Relaxed structures: BaTiTe3

In BaTiTe3, a fraction x of the Ba atoms was replaced by Sr. Every composition used one cell of 10 atoms with 2 of these sites, and the atoms and the lattice relaxed.

SrTiTe3 (P63/mmc), unstable to distortion according to a learned potential, relaxed in PBE (VASP):
{"group": "P6_3/mmc", "cell": {"a": 7.595, "c": 6.235}, "sites": [["Sr", "2d", "1/3", "2/3", 0.75], ["Te", "6h", 0.1751, 0.3502, 0.25], ["Ti", "2a", 0, 0, 0]]}
